Relaxed structures: HFeSe2

In HFeSe2, every Fe atom was replaced by Cr, Mn or Co. Each began in the structure of HFeSe2, and the atoms and the lattice relaxed within its symmetry.

HFeSe2 (Cmcm), spin-polarized, unstable to distortion according to a learned potential, relaxed in LDA (CP2K) (doubtful):
{"group": "Cmcm", "cell": {"a": 3.476, "b": 15.577, "c": 4.658}, "sites": [["Fe", "4c", 0, 0.3206, 0.25], ["H", "4a", 0, 0, 0], ["Se", "4c", 0, 0.0828, 0.75], ["Se", "4c", 0, 0.2862, 0.75]]}

HCrSe2 (Cmcm), spin-polarized, unstable to distortion according to a learned potential, relaxed in LDA (CP2K):
{"group": "Cmcm", "cell": {"a": 3.653, "b": 15.666, "c": 4.938}, "sites": [["Cr", "4c", 0, 0.3167, 0.25], ["H", "4a", 0, 0, 0], ["Se", "4c", 0, 0.078, 0.75], ["Se", "4c", 0, 0.2917, 0.75]]}

HMnSe2 (Cmcm), spin-polarized, unstable to distortion according to a learned potential, relaxed in LDA (CP2K):
{"group": "Cmcm", "cell": {"a": 3.576, "b": 15.063, "c": 5.085}, "sites": [["H", "4a", 0, 0, 0], ["Mn", "4c", 0, 0.3096, 0.25], ["Se", "4c", 0, 0.0786, 0.75], ["Se", "4c", 0, 0.3045, 0.75]]}

HCoSe2 (Cmcm), unstable to distortion according to a learned potential, relaxed in LDA (CP2K):
{"group": "Cmcm", "cell": {"a": 3.534, "b": 15.351, "c": 4.657}, "sites": [["Co", "4c", 0, 0.3188, 0.25], ["H", "4a", 0, 0, 0], ["Se", "4c", 0, 0.0843, 0.75], ["Se", "4c", 0, 0.2823, 0.75]]}

HCoSe2 (Cmcm), held on the lattice of HFeSe2, relaxed in PBEsol (VASP):
{"group": "Cmcm", "cell": {"a": 3.499, "b": 15.751, "c": 4.628}, "sites": [["Co", "4c", 0, 0.3192, 0.25], ["H", "4a", 0, 0, 0], ["Se", "4c", 0, 0.0842, 0.75], ["Se", "4c", 0, 0.281, 0.75]]}

HCoSe2 (Cmcm), held on the lattice of HFeSe2, relaxed in LDA (CP2K):
{"group": "Cmcm", "cell": {"a": 3.476, "b": 15.578, "c": 4.658}, "sites": [["Co", "4c", 0, 0.3189, 0.25], ["H", "4a", 0, 0, 0], ["Se", "4c", 0, 0.0836, 0.75], ["Se", "4c", 0, 0.2821, 0.75]]}
